Relaxed structures: Mo2ReS5Te

In Mo2ReS5Te, one Te atom in 4 was replaced by Sb or Bi. All runs used one cell of 36 atoms, in which the atoms and the lattice relaxed.

Sb substituting for Te in Mo2ReS5Te (Cm), 1 in 4, relaxed in r2SCAN+D3(BJ):
36
Lattice="1.8198 6.3917 -6.395 1.8208 -6.3903 -6.3932 -6.6357 -1.5964 -6.4711" pbc="T T T"
S -3.956 -3.198 -14.537
S -3.867 -0.036 -14.474
S -1.031 -1.666 -14.212
Re -2.309 -3.209 -12.893
Re -2.122 -0.019 -12.893
Mo -4.78 1.589 -12.941
Mo 1.034 -1.593 -12.833
S -3.9 -6.371 -11.383
S -3.925 -0.021 -11.375
S -3.881 3.215 -11.393
S -4.014 -3.205 -11.305
S 1.853 0.021 -11.276
Te -1.059 -4.763 -11.011
Te -1.056 -1.645 -11.031
Te -1.089 1.596 -10.983
S -5.666 -3.18 -8.074
S -5.683 0.031 -8.075
S 0.004 -6.374 -8.014
S -0.065 -3.196 -8.001
S -0.047 -0.005 -8.017
S 0.026 3.194 -8.009
S -2.865 -4.83 -7.895
S -2.899 -1.576 -7.936
S -2.849 1.677 -7.84
Re -3.884 -3.184 -6.513
Mo 1.783 -3.158 -6.465
Mo -0.981 -1.586 -6.463
Re -3.896 0.014 -6.508
Mo 1.782 -0.048 -6.461
Mo -0.901 -4.805 -6.44
Mo -0.822 1.603 -6.438
S -0.056 -3.177 -4.909
S -0.041 -0.027 -4.888
S 0.064 3.194 -4.895
Sb -2.928 -1.58 -4.509
Mo 0.016 0.028 -0.07

Sb substituting for Te in Mo2ReS5Te (Cm), 1 in 4, relaxed in rVV10:
36
Lattice="1.8366 6.4927 -6.4235 1.8392 -6.4936 -6.4235 -6.7396 -1.622 -6.5124" pbc="T T T"
S -4.001 -3.237 -14.617
S -3.979 -0.024 -14.601
S -1.067 -1.637 -14.309
Re -2.292 -3.25 -12.97
Re -2.253 -0.009 -12.968
Mo 1.028 -1.619 -12.895
S -3.972 -6.48 -11.436
S -4.058 -3.249 -11.377
S -4.037 -0.014 -11.39
S -3.962 3.253 -11.439
S 1.875 0.013 -11.316
Te -1.101 -1.633 -11.06
Te -1.11 -4.853 -11.026
Te -1.108 1.611 -11.026
S 0.007 -6.483 -8.069
S -5.759 -3.249 -8.14
S -0.049 -3.243 -8.065
S -5.769 0.024 -8.144
S -0.058 -0.006 -8.063
S -0.007 3.239 -8.064
S -2.941 -1.617 -7.992
S -2.897 -4.924 -7.927
S -2.902 1.684 -7.925
Re -3.95 -3.243 -6.552
Mo -6.717 -1.607 -6.587
Re -3.959 0.008 -6.551
Mo -0.874 -4.874 -6.471
Mo 1.819 -3.21 -6.5
Mo -0.993 -1.625 -6.495
Mo 1.807 -0.022 -6.492
Mo -0.879 1.626 -6.469
Mo 1.849 3.217 -6.498
S -0.039 -3.223 -4.909
S -0.054 -0.03 -4.905
S 0.026 3.24 -4.895
Sb -2.978 -1.619 -4.507

Bi substituting for Te in Mo2ReS5Te (Cm), 1 in 4, relaxed in r2SCAN+D3(BJ):
36
Lattice="1.8148 6.3983 -6.4109 1.8157 -6.3967 -6.4089 -6.6464 -1.598 -6.4949" pbc="T T T"
S -3.974 -3.2 -14.581
S -3.884 -0.037 -14.519
S -1.042 -1.668 -14.246
Mo -4.794 1.589 -12.986
Re -2.328 -3.208 -12.936
Mo 1.026 -1.595 -12.868
Re -2.141 -0.02 -12.937
S -3.915 -6.376 -11.424
S -3.944 -0.022 -11.418
S -3.895 3.218 -11.436
S -4.033 -3.207 -11.35
S 1.843 0.021 -11.314
Te -1.072 -4.755 -11.056
Te -1.073 -1.645 -11.072
Te -1.101 1.585 -11.025
S -5.672 -3.184 -8.099
S -5.69 0.033 -8.101
S 0.004 -6.379 -8.032
S -0.072 -3.197 -8.022
S -0.054 -0.006 -8.038
S 0.022 3.195 -8.029
S -2.87 -4.839 -7.918
S -2.907 -1.578 -7.943
S -2.857 1.681 -7.864
Mo -0.905 -4.809 -6.461
Re -3.894 -3.197 -6.54
Mo 1.778 -3.16 -6.486
Mo -0.984 -1.587 -6.484
Re -3.909 0.022 -6.535
Mo 1.774 -0.048 -6.481
Mo -0.829 1.605 -6.46
S -0.063 -3.181 -4.929
S -0.05 -0.025 -4.908
S 0.059 3.197 -4.917
Bi -2.936 -1.581 -4.407
Mo 0.02 0.028 -0.073

Bi substituting for Te in Mo2ReS5Te (Cm), 1 in 4, relaxed in rVV10:
36
Lattice="1.8309 6.501 -6.4425 1.8335 -6.5008 -6.4415 -6.751 -1.6235 -6.5397" pbc="T T T"
S -4.017 -3.239 -14.665
S -3.997 -0.023 -14.651
S -1.079 -1.636 -14.347
Re -2.307 -3.25 -13.018
Re -2.274 -0.008 -13.017
Mo 1.017 -1.62 -12.933
S -3.989 -6.486 -11.485
S -3.978 3.256 -11.488
S -4.078 -3.251 -11.43
S -4.058 -0.013 -11.44
S 1.864 0.015 -11.358
Te -1.126 -4.849 -11.072
Te -1.122 -1.632 -11.104
Te -1.12 1.604 -11.075
S -5.767 -3.255 -8.17
S -5.778 0.024 -8.175
S 0.006 -6.489 -8.089
S -0.054 -3.246 -8.092
S -0.065 -0.005 -8.087
S -0.013 3.241 -8.084
S -2.903 -4.933 -7.954
S -2.949 -1.619 -8.001
S -2.911 1.688 -7.954
Re -3.964 -3.257 -6.584
Mo -6.725 -1.61 -6.617
Re -3.974 0.018 -6.583
Mo -0.878 -4.879 -6.496
Mo 1.813 -3.214 -6.525
Mo -0.992 -1.627 -6.521
Mo 1.799 -0.019 -6.516
Mo -0.888 1.629 -6.493
Mo 1.843 3.22 -6.52
S -0.046 -3.227 -4.933
S -0.063 -0.028 -4.929
S 0.018 3.244 -4.919
Bi -2.989 -1.621 -4.408
